Relaxed structures: Sn2Si3Ge5

The amount of C in Sn2Si3Ge5 was varied, by putting it in place of one Ge atom (site 4 of 5) in cells of 40 and 10 atoms. In each cell the atoms and the lattice relaxed.

C substituting for Ge (site 4 of 5) in Sn2Si3Ge5 (R3m), 5% C, relaxed in PBE (Quantum ESPRESSO):
{"group": "R3m", "cell": {"a": 8.179, "c": 50.296}, "sites": [["C", "3a", 0, 0, 0.5451], ["Ge", "3a", 0, 0, 0.1503], ["Ge", "3a", 0, 0, 0.3451], ["Ge", "3a", 0, 0, 0.7581], ["Ge", "3a", 0, 0, 0.9528], ["Ge", "9b", 0.0025, 0.5013, 0.3481], ["Ge", "9b", 0.0104, 0.5052, 0.152], ["Ge", "9b", 0.1669, 0.3337, 0.879], ["Ge", "9b", 0.1678, 0.3355, 0.0875], ["Ge", "9b", 0.172, 0.3439, 0.2838], ["Si", "3a", 0, 0, 0.0006], ["Si", "3a", 0, 0, 0.1988], ["Si", "3a", 0, 0, 0.8068], ["Si", "9b", 0.0482, 0.5241, 0.2002], ["Si", "9b", 0.1671, 0.3342, 0.1352], ["Si", "9b", 0.1697, 0.3395, 0.3318], ["Sn", "3a", 0, 0, 0.3988], ["Sn", "3a", 0, 0, 0.5914], ["Sn", "9b", 0.0055, 0.5027, 0.4013], ["Sn", "9b", 0.1668, 0.3336, 0.9317]]}

C substituting for Ge (site 4 of 5) in Sn2Si3Ge5 (R3m), 20% C, relaxed in PBE (Quantum ESPRESSO):
10
Lattice="0.001 -3.4361 -1.9849 0.001 0.001 -3.9682 16.5449 -2.2885 0.0038" pbc="T T T"
C 10.569 -4.58 -3.967
Sn 12.772 -4.579 -3.966
Ge 4.487 -2.289 -3.968
Si 6.899 -2.289 -3.967
Ge 13.983 -2.288 -3.965
Si 16.376 -2.288 -3.964
Ge 7.701 -3.435 -1.983
Si 10.13 -3.435 -1.982
Ge 0.64 -1.145 -1.984
Sn 3.314 -1.145 -1.984
